Relaxed structures: W3B

Films of W3B with (010) faces were cut to different thicknesses. Each has the bulk's composition, and bare surfaces. The in-plane lattice was held at the bulk's, and all atoms relaxed.

The (010) surface of W3B (Cmcm), 4.6 Å film, relaxed in r2SCAN (VASP):
8
Lattice="7.3832 0 0 0 3.1257 0 0 0 16.4785" pbc="T T F"
W 5.537 0 6.622
W 0.347 1.563 7.29
W 3.345 1.563 7.29
B 1.846 0 8.23
B 5.537 1.563 8.248
W 4.039 0 9.189
W 7.036 0 9.189
W 1.846 1.563 9.856

The (010) surface of W3B (Cmcm), 4.6 Å film, relaxed in PBEsol (GPAW):
8
Lattice="7.3422 0 0 0 3.1019 0 0 0 16.4785" pbc="T T F"
W 5.507 0 6.639
W 0.341 1.551 7.283
W 3.33 1.551 7.283
B 1.836 0 8.211
B 5.507 1.551 8.267
W 4.012 0 9.196
W 7.001 0 9.196
W 1.836 1.551 9.84

The (010) surface of W3B (Cmcm), 9.2 Å film, relaxed in r2SCAN (VASP):
16
Lattice="7.3832 0 0 0 3.1257 0 0 0 21.088" pbc="T T F"
W 5.537 0 6.72
W 0.428 1.563 7.233
W 3.264 1.563 7.233
B 1.846 0 8.233
B 5.537 1.563 8.35
W 4.062 0 9.201
W 7.013 0 9.201
W 1.846 1.563 10.036
W 5.537 1.563 11.051
W 0.37 0 11.887
W 3.321 0 11.887
B 1.846 1.563 12.738
B 5.537 0 12.855
W 4.12 1.563 13.855
W 6.955 1.563 13.855
W 1.846 0 14.368

The (010) surface of W3B (Cmcm), 9.2 Å film, relaxed in PBEsol (GPAW):
16
Lattice="7.3422 0 0 0 3.1019 0 0 0 21.088" pbc="T T F"
W 5.507 0 6.741
W 0.426 1.551 7.231
W 3.245 1.551 7.231
B 1.836 0 8.244
B 5.507 1.551 8.38
W 4.036 0 9.209
W 6.978 0 9.209
W 1.836 1.551 10.029
W 5.507 1.551 11.059
W 0.365 0 11.879
W 3.307 0 11.879
B 1.836 1.551 12.708
B 5.507 0 12.844
W 4.097 1.551 13.857
W 6.916 1.551 13.857
W 1.836 0 14.347

The (010) surface of W3B (Cmcm), 13.8 Å film, relaxed in r2SCAN (VASP):
24
Lattice="7.3832 0 0 0 3.1257 0 0 0 25.6974" pbc="T T F"
W 5.537 0 6.718
W 0.423 1.563 7.226
W 3.268 1.563 7.226
B 1.846 0 8.22
B 5.537 1.563 8.349
W 4.063 0 9.208
W 7.012 0 9.208
W 1.846 1.563 10.004
W 5.537 1.563 11.07
W 0.432 0 11.879
W 3.26 0 11.879
B 1.846 1.563 12.813
B 5.537 0 12.884
W 4.123 1.563 13.818
W 6.951 1.563 13.818
W 1.846 0 14.627
W 5.537 0 15.693
W 0.371 1.563 16.489
W 3.32 1.563 16.489
B 1.846 0 17.349
B 5.537 1.563 17.477
W 4.115 0 18.471
W 6.96 0 18.471
W 1.846 1.563 18.979

The (010) surface of W3B (Cmcm), 13.8 Å film, relaxed in PBEsol (GPAW):
24
Lattice="7.3422 0 0 0 3.1019 0 0 0 25.6974" pbc="T T F"
W 5.507 0 6.741
W 0.423 1.551 7.226
W 3.248 1.551 7.226
B 1.836 0 8.235
B 5.507 1.551 8.38
W 4.036 0 9.217
W 6.977 0 9.217
W 1.836 1.551 10.001
W 5.507 1.551 11.078
W 0.429 0 11.875
W 3.242 0 11.875
B 1.836 1.551 12.825
B 5.507 0 12.872
W 4.1 1.551 13.822
W 6.913 1.551 13.822
W 1.836 0 14.62
W 5.507 0 15.697
W 0.365 1.551 16.48
W 3.306 1.551 16.48
B 1.836 0 17.318
B 5.507 1.551 17.462
W 4.095 0 18.471
W 6.919 0 18.471
W 1.836 1.551 18.957
